Relaxed structures: TaMoC2

In TaMoC2, one Ta atom in 9 (site 1 of 3) was replaced by Zr or Nb. All runs used one cell of 36 atoms, in which the atoms and the lattice relaxed.

TaMoC2 (P3), relaxed in r2SCAN (VASP):
{"group": "P3", "cell": {"a": 5.258, "c": 5.843}, "sites": [["C", "3d", 0.3863, 0.0036, 0.7462], ["C", "3d", 0.3863, 0.0036, 0.2539], ["Mo", "1a", 0, 0, 0.249], ["Mo", "1a", 0, 0, 0.7513], ["Mo", "1c", "2/3", "1/3", 0.4998], ["Ta", "1b", "1/3", "2/3", 0.4999], ["Ta", "1b", "1/3", "2/3", 0.9999], ["Ta", "1c", "2/3", "1/3", 0.9999]]}

TaMoC2 (P3), relaxed in PBEsol (VASP):
{"group": "P3", "cell": {"a": 5.219, "c": 5.821}, "sites": [["C", "3d", 0.3883, 0.004, 0.7459], ["C", "3d", 0.3883, 0.004, 0.2541], ["Mo", "1a", 0, 0, 0.2493], ["Mo", "1a", 0, 0, 0.7512], ["Mo", "1c", "2/3", "1/3", 0.4999], ["Ta", "1b", "1/3", "2/3", 0.4999], ["Ta", "1b", "1/3", "2/3", 0.9999], ["Ta", "1c", "2/3", "1/3", 0.9999]]}

Zr substituting for Ta (site 1 of 3) in TaMoC2 (P3), 1 in 9, relaxed in r2SCAN (VASP):
{"group": "R3", "cell": {"a": 9.128, "c": 17.619}, "sites": [["C", "9b", 0.0756, 0.8722, 0.7509], ["C", "9b", 0.0764, 0.8733, 0.5822], ["C", "9b", 0.0773, 0.8741, 0.2488], ["C", "9b", 0.0775, 0.8747, 0.4181], ["C", "9b", 0.0794, 0.8716, 0.9128], ["C", "9b", 0.0798, 0.8719, 0.087], ["Mo", "3a", 0, 0, 0.1678], ["Mo", "3a", 0, 0, 0.5001], ["Mo", "3a", 0, 0, 0.832], ["Mo", "9b", 0.0003, 0.3335, 0.9175], ["Mo", "9b", 0.0003, 0.3336, 0.416], ["Ta", "3a", 0, 0, 0.3336], ["Ta", "3a", 0, 0, 0.6664], ["Ta", "9b", 0.0006, 0.6651, 0], ["Ta", "9b", 0.0017, 0.6668, 0.1667], ["Zr", "3a", 0, 0, 0.9999]]}

Zr substituting for Ta (site 1 of 3) in TaMoC2 (P3), 1 in 9, relaxed in PBEsol (VASP):
{"group": "R3", "cell": {"a": 9.056, "c": 17.549}, "sites": [["C", "9b", 0.0745, 0.8719, 0.7511], ["C", "9b", 0.0754, 0.873, 0.5821], ["C", "9b", 0.0759, 0.8735, 0.2487], ["C", "9b", 0.0762, 0.8742, 0.4182], ["C", "9b", 0.0782, 0.8715, 0.9129], ["C", "9b", 0.0786, 0.8719, 0.087], ["Mo", "3a", 0, 0, 0.1676], ["Mo", "3a", 0, 0, 0.5001], ["Mo", "3a", 0, 0, 0.8322], ["Mo", "9b", 0.0001, 0.3331, 0.2506], ["Mo", "9b", 0.0005, 0.3337, 0.4161], ["Ta", "3a", 0, 0, 0.3335], ["Ta", "3a", 0, 0, 0.6665], ["Ta", "9b", 0.0007, 0.6654, 0], ["Ta", "9b", 0.0016, 0.6668, 0.1667], ["Zr", "3a", 0, 0, 0]]}

Nb substituting for Ta (site 1 of 3) in TaMoC2 (P3), 1 in 9, relaxed in r2SCAN (VASP):
{"group": "R3", "cell": {"a": 9.109, "c": 17.529}, "sites": [["C", "9b", 0.0768, 0.8734, 0.7512], ["C", "9b", 0.0769, 0.8735, 0.5821], ["C", "9b", 0.0769, 0.8736, 0.2487], ["C", "9b", 0.077, 0.8737, 0.4179], ["C", "9b", 0.0775, 0.8738, 0.9152], ["C", "9b", 0.0775, 0.8738, 0.0848], ["Mo", "3a", 0, 0, 0.1666], ["Mo", "3a", 0, 0, 0.5], ["Mo", "3a", 0, 0, 0.8335], ["Mo", "9b", 0, 0.3333, 0.7497], ["Mo", "9b", 0.0001, 0.3334, 0.2504], ["Nb", "3a", 0, 0, 0], ["Ta", "3a", 0, 0, 0.3333], ["Ta", "3a", 0, 0, 0.6667], ["Ta", "9b", 0, 0.6668, 0.5], ["Ta", "9b", 0.0002, 0.6667, 0]]}

Nb substituting for Ta (site 1 of 3) in TaMoC2 (P3), 1 in 9, relaxed in PBEsol (VASP):
{"group": "R3", "cell": {"a": 9.038, "c": 17.462}, "sites": [["C", "9b", 0.0757, 0.8731, 0.418], ["C", "9b", 0.0758, 0.8732, 0.2487], ["C", "9b", 0.0758, 0.8733, 0.9153], ["C", "9b", 0.0758, 0.8733, 0.0847], ["C", "9b", 0.0762, 0.8735, 0.5819], ["C", "9b", 0.0762, 0.8735, 0.7514], ["Mo", "3a", 0, 0, 0.1667], ["Mo", "3a", 0, 0, 0.5002], ["Mo", "3a", 0, 0, 0.8332], ["Mo", "9b", 0, 0.3333, 0.2502], ["Mo", "9b", 0, 0.3334, 0.083], ["Nb", "3a", 0, 0, 0.6667], ["Ta", "3a", 0, 0, 0.3334], ["Ta", "3a", 0, 0, 0], ["Ta", "9b", 0, 0.6668, 0.1667], ["Ta", "9b", 0.0001, 0.6667, 0.6667]]}
